Computed properties of CoPt12Li3 (P4/mmm)

CoPt12Li3 was modelled from CoPt12Pd3 (P4/mmm) by replacing Pd by Li.

Structure relaxed by PBEsol in the program VASP. Also run on that structure: r2SCAN (VASP). Relaxed separately: the machine-learned potential MACE-MPA-0.

Computing times, on virtual CPUs of a shared AMD EPYC server
Method | k-points | One run
PBEsol (VASP) | 8×8×2 | not given
r2SCAN (VASP) | 8×8×2 | not given
MACE-MPA-0 | n/a | under 1 s on 1 CPU
PBEsol+DMFT (w2dynamics) | 10×10×2 | 21 min on 8 CPUs
One run is the wall time to compute the 16-atom cell from scratch, at fixed geometry with those k-points, plus any analysis of its bands, orbitals and charges, which differs between methods. DMFT's k-points and times are for primitive cells, which can have fewer atoms, and one run covers its bands and all the iterations of its loop.

The density of states is a broadened average over interpolated bands, and can be 20% or more from the value at the Fermi level itself. The spins were started parallel, and another order may lie lower.

The crystal is tetragonal, P4/mmm (No. 123), with a = 3.823 Å, c = 15.326 Å. Its sites are Co 1a (0, 0, 0); Li 1b (0, 0, 1/2), 2g (0, 0, 0.2513); Pt 1c (1/2, 1/2, 0), 1d (1/2, 1/2, 1/2), 2h (1/2, 1/2, 0.2506), 4i (0, 1/2, 0.1245), 4i (0, 1/2, 0.3749).

Property | Method and value
Formation energy (eV/atom) | PBEsol gives −0.309, MACE-MPA-0 gives −0.325
Spin moment per atom (μB) | PBEsol gives 0.17, r2SCAN gives 0.18
Volume per atom (Å³) | PBEsol gives 14.00, MACE-MPA-0 gives 14.50
Bulk modulus (GPa) | MACE-MPA-0 gives 187
Density of states within 0.4 eV of E_F (states/eV per atom) | PBEsol gives 0.78, r2SCAN gives 0.63

It has no band gap in PBEsol, and the states at the Fermi level are mainly Pt d and Co d. Dynamical mean-field theory (PBEsol+DMFT in w2dynamics; U = 7.3 eV and J = 0.88 eV on Co d) describes the paramagnet at 600 K. Such results depend on U and J. The paramagnet is a metal whose quasiparticles are damped, so its mass enhancement is rough. It has a mass enhancement of 1.9 and unscreened d moments of up to 1.6 μB.

At 0 K, MACE-MPA-0 finds no imaginary vibration in a supercell of 64 atoms.